BeNaAgSiSe4 (C2)

BeNaAgSiSe4 was built from BeAg2SiSe4 (I-4) by replacing 50% of the Ag by Na in an ordered pattern, then rearranging the Be and Si atoms into a pattern of space group C2.

How was it computed?
VASP relaxed the cell in HSE06, with PBE PAW potentials (Be, Na_pv, Si, Se, Ag), a 450 eV cutoff, Gaussian smearing of 0.02 eV, 25% exact exchange screened at 0.2 1/Å, and energies, forces and stresses corrected to twice the k-points along each axis by r2SCAN's change. A copy was also relaxed with r2SCAN (VASP).

Computing times, on virtual CPUs of a shared Intel Xeon server
Method | k-points | One run
HSE06 (VASP) | 2×2×2 | 9.8 min on 16 CPUs
r2SCAN (VASP) | 4×4×4 | 5.2 min on 12 CPUs
HSE12s (VASP) | 2×2×2 | 6.5 min on 16 CPUs
One run is the wall time to compute the 24-atom cell from scratch, at fixed geometry with those k-points, plus any analysis of its bands, orbitals and charges, which differs between methods. Semilocal runs correct the energies, forces and stresses of HSE06 (VASP) for a coarse k-mesh, and a single run's time leaves them out.

An atom moved by 0.8 Å as the cell relaxed, so its bonds may not be those that it was built with. The HSE06 k-mesh is coarse, which can put its gap about 0.1 eV off.

Where are the atoms?
data_BeNaAgSiSe4
_symmetry_space_group_name_H-M 'C2'
_symmetry_Int_Tables_number 5
_cell_length_a 8.668
_cell_length_b 28.737
_cell_length_c 6.185
_cell_angle_alpha 90
_cell_angle_beta 134.09
_cell_angle_gamma 90
loop_
_atom_site_label
_atom_site_fract_x
_atom_site_fract_y
_atom_site_fract_z
Be1 0 0.8359 0
Be2 0 0.5034 0
Si1 0 0.1664 0
Si2 0 0.4185 0.5
Be3 0 0.081 0.5
Si3 0 0.7514 0.5
Se1 0.3179 0.2931 0.5739
Se2 0.1832 0.46 0.4251
Se3 0.174 0.1252 0.4142
Se4 0.2411 0.5457 0.0699
Se5 0.2551 0.209 0.0555
Se6 0.2469 0.8757 0.0677
Na1 0 0.0058 0
Na2 0 0.6337 0
Na3 0 0.3374 0
Ag1 0 0.9204 0.5
Ag2 0 0.5752 0.5
Ag3 0 0.2536 0.5

What is known of its stability?
At 0 K, the machine-learned potential PET-OMat-S finds a vibration that is very soft or unstable. In HSE06 another ordering, of space group I-4, lies 36 meV/atom lower.

What does the calculation predict?
Band gap (eV): HSE06 gives 2.05, r2SCAN gives 1.43
Formation energy (eV/atom): HSE06 gives −0.675, r2SCAN gives −0.675
Volume per atom (Å³): HSE06 gives 23.05, r2SCAN gives 22.92
Harmonic-mean electron mass (m_e): r2SCAN gives 0.241

In HSE06 the gap is indirect; the valence edge is mainly Se p. PBEsol in the program VASP disagrees on the band gap, giving 0.87 eV.